Relaxed structures: PbCdSSe

In PbCdSSe, every Cd atom was replaced by Mg, Zn or Hg. Each began in the structure of PbCdSSe, and the atoms and the lattice relaxed within its symmetry.

PbCdSSe (P3m1), unstable to distortion according to a learned potential, relaxed in PBE (GPAW):
{"group": "P3m1", "cell": {"a": 4.398, "c": 23.462}, "sites": [["Cd", "1b", "1/3", "2/3", 0.5089], ["Cd", "1c", "2/3", "1/3", 0.1751], ["Cd", "1c", "2/3", "1/3", 0.6595], ["Pb", "1a", 0, 0, 0.3373], ["Pb", "1a", 0, 0, 0.8226], ["Pb", "1b", "1/3", "2/3", 0.0041], ["S", "1a", 0, 0, 0.9508], ["S", "1c", "2/3", "1/3", 0.2861], ["S", "1c", "2/3", "1/3", 0.7709], ["Se", "1a", 0, 0, 0.4718], ["Se", "1b", "1/3", "2/3", 0.1382], ["Se", "1b", "1/3", "2/3", 0.6247]]}

PbMgSSe (P3m1), unstable to distortion according to a learned potential, relaxed in PBE (GPAW):
{"group": "P3m1", "cell": {"a": 4.302, "c": 23.272}, "sites": [["Mg", "1b", "1/3", "2/3", 0.5107], ["Mg", "1c", "2/3", "1/3", 0.1766], ["Mg", "1c", "2/3", "1/3", 0.6562], ["Pb", "1a", 0, 0, 0.3395], ["Pb", "1a", 0, 0, 0.8197], ["Pb", "1b", "1/3", "2/3", 0.0064], ["S", "1a", 0, 0, 0.9496], ["S", "1c", "2/3", "1/3", 0.2842], ["S", "1c", "2/3", "1/3", 0.7641], ["Se", "1a", 0, 0, 0.4763], ["Se", "1b", "1/3", "2/3", 0.1426], ["Se", "1b", "1/3", "2/3", 0.6242]]}

PbZnSSe (P3m1), unstable to distortion according to a learned potential, relaxed in PBE (GPAW):
{"group": "P3m1", "cell": {"a": 4.123, "c": 23.612}, "sites": [["Pb", "1a", 0, 0, 0.3418], ["Pb", "1a", 0, 0, 0.8154], ["Pb", "1b", "1/3", "2/3", 0.0082], ["S", "1a", 0, 0, 0.9479], ["S", "1c", "2/3", "1/3", 0.2825], ["S", "1c", "2/3", "1/3", 0.7558], ["Se", "1a", 0, 0, 0.4824], ["Se", "1b", "1/3", "2/3", 0.1481], ["Se", "1b", "1/3", "2/3", 0.6227], ["Zn", "1b", "1/3", "2/3", 0.514], ["Zn", "1c", "2/3", "1/3", 0.1792], ["Zn", "1c", "2/3", "1/3", 0.6521]]}

PbHgSSe (P3m1), unstable to distortion according to a learned potential, relaxed in PBE (GPAW):
{"group": "P3m1", "cell": {"a": 4.444, "c": 23.522}, "sites": [["Hg", "1b", "1/3", "2/3", 0.5075], ["Hg", "1c", "2/3", "1/3", 0.174], ["Hg", "1c", "2/3", "1/3", 0.6602], ["Pb", "1a", 0, 0, 0.3363], ["Pb", "1a", 0, 0, 0.8235], ["Pb", "1b", "1/3", "2/3", 0.0031], ["S", "1a", 0, 0, 0.9517], ["S", "1c", "2/3", "1/3", 0.2871], ["S", "1c", "2/3", "1/3", 0.7739], ["Se", "1a", 0, 0, 0.4705], ["Se", "1b", "1/3", "2/3", 0.1372], ["Se", "1b", "1/3", "2/3", 0.625]]}

PbMgSSe (P3m1), held on the lattice of PbCdSSe, relaxed in PBE (GPAW):
{"group": "P3m1", "cell": {"a": 4.398, "c": 23.462}, "sites": [["Mg", "1b", "1/3", "2/3", 0.5106], ["Mg", "1c", "2/3", "1/3", 0.1766], ["Mg", "1c", "2/3", "1/3", 0.6563], ["Pb", "1a", 0, 0, 0.3381], ["Pb", "1a", 0, 0, 0.8185], ["Pb", "1b", "1/3", "2/3", 0.0051], ["S", "1a", 0, 0, 0.9502], ["S", "1c", "2/3", "1/3", 0.2849], ["S", "1c", "2/3", "1/3", 0.7649], ["Se", "1a", 0, 0, 0.4768], ["Se", "1b", "1/3", "2/3", 0.1432], ["Se", "1b", "1/3", "2/3", 0.6249]]}
